Relaxed structures: LaCu2In

Films of LaCu2In with (110) faces were cut to different thicknesses. Each has the bulk's composition, and bare surfaces. The in-plane lattice was held at the bulk's, and all atoms relaxed.

The (110) surface of LaCu2In (Fm-3m), 4.8 Å film, relaxed in PBEsol:
8
Lattice="6.7748 0 0 0 4.7905 0 0 0 15.3953" pbc="T T F"
La 0 2.395 6.216
Cu 2.086 0 6.686
Cu 4.689 0 6.686
In 3.387 2.395 6.924
In 0 0 8.471
Cu 1.302 2.395 8.709
Cu 5.473 2.395 8.709
La 3.387 0 9.18

The (110) surface of LaCu2In (Fm-3m), 4.8 Å film, relaxed in r2SCAN:
8
Lattice="6.8531 0 0 0 4.8459 0 0 0 15.3953" pbc="T T F"
La 0 2.423 6.176
Cu 2.128 0 6.7
Cu 4.725 0 6.7
In 3.427 2.423 6.941
In 0 0 8.454
Cu 1.299 2.423 8.695
Cu 5.555 2.423 8.695
La 3.427 0 9.219

The (110) surface of LaCu2In (Fm-3m), 7.2 Å film, relaxed in PBEsol:
12
Lattice="6.7748 0 0 0 4.7905 0 0 0 17.7905" pbc="T T F"
La 0 2.395 6.409
Cu 2.031 0 6.476
Cu 4.743 0 6.476
In 3.387 2.395 6.666
In 0 0 8.895
La 3.387 0 8.895
Cu 1.457 2.395 8.895
Cu 5.318 2.395 8.895
In 3.387 2.395 11.124
Cu 2.031 0 11.315
Cu 4.743 0 11.315
La 0 2.395 11.382

The (110) surface of LaCu2In (Fm-3m), 7.2 Å film, relaxed in r2SCAN:
12
Lattice="6.8531 0 0 0 4.8459 0 0 0 17.7905" pbc="T T F"
Cu 2.119 0 6.394
Cu 4.735 0 6.394
La 0 2.423 6.393
In 3.427 2.423 6.621
In 0 0 8.895
La 3.427 0 8.895
Cu 1.469 2.423 8.895
Cu 5.384 2.423 8.895
In 3.427 2.423 11.17
Cu 2.119 0 11.396
Cu 4.735 0 11.396
La 0 2.423 11.398

The (110) surface of LaCu2In (Fm-3m), 9.6 Å film, relaxed in PBEsol:
16
Lattice="6.7748 0 0 0 4.7905 0 0 0 20.1858" pbc="T T F"
La 0 2.395 6.082
In 3.387 2.395 6.542
Cu 1.995 0 6.645
Cu 4.78 0 6.645
Cu 1.468 2.395 8.468
Cu 5.306 2.395 8.468
In 0 0 8.631
La 3.387 0 9.145
La 0 2.395 11.041
In 3.387 2.395 11.554
Cu 1.919 0 11.718
Cu 4.856 0 11.718
Cu 1.392 2.395 13.541
Cu 5.383 2.395 13.541
In 0 0 13.643
La 3.387 0 14.103

The (110) surface of LaCu2In (Fm-3m), 9.6 Å film, relaxed in r2SCAN:
16
Lattice="6.8531 0 0 0 4.8459 0 0 0 20.1858" pbc="T T F"
La 0 2.423 5.977
In 3.427 2.423 6.466
Cu 2.061 0 6.612
Cu 4.792 0 6.612
Cu 1.472 2.423 8.363
Cu 5.381 2.423 8.363
In 0 0 8.512
La 3.427 0 9.189
La 0 2.423 10.996
In 3.427 2.423 11.674
Cu 1.954 0 11.823
Cu 4.899 0 11.823
Cu 1.365 2.423 13.574
Cu 5.488 2.423 13.574
In 0 0 13.72
La 3.427 0 14.209
